Relaxed structures: KPd2O3

In KPd2O3, every K atom was replaced by Na or Cs. Each began in the structure of KPd2O3, and the atoms and the lattice relaxed within its symmetry.

KPd2O3 (R-3m), relaxed in PBEsol (VASP):
{"group": "R-3m", "cell": {"a": 6.116, "c": 18.231}, "sites": [["K", "6c", 0, 0, 0.1706], ["O", "18h", 0.0013, 0.5006, 0.3876], ["Pd", "3a", 0, 0, 0], ["Pd", "9e", 0, 0.5, 0]]}

NaPd2O3 (R-3m), relaxed in PBEsol (VASP):
{"group": "R-3m", "cell": {"a": 6.039, "c": 16.575}, "sites": [["Na", "6c", 0, 0, 0.1719], ["O", "18h", 0.0006, 0.5003, 0.3951], ["Pd", "3a", 0, 0, 0], ["Pd", "9e", 0, 0.5, 0]]}
